Relaxed structures: Cu2ZnSnS4

The Cu and Sn atoms of Cu2ZnSnS4 were arranged in different patterns on the sites that they share. All patterns used one cell of 16 atoms with 6 of these sites, and the atoms and the lattice relaxed.

Cu2ZnSnS4 (C2), relaxed in r2SCAN (VASP):
{"group": "C2", "cell": {"a": 7.653, "b": 10.821, "c": 5.412, "beta": 134.99}, "sites": [["Cu", "2a", 0, 0.0001, 0], ["Cu", "2b", 0, 0.7501, 0.5], ["S", "4c", 0.2359, 0.879, 0.9782], ["S", "4c", 0.2423, 0.6209, 0.5064], ["Sn", "2b", 0, 0.25, 0.5], ["Zn", "2a", 0, 0.5, 0]]}
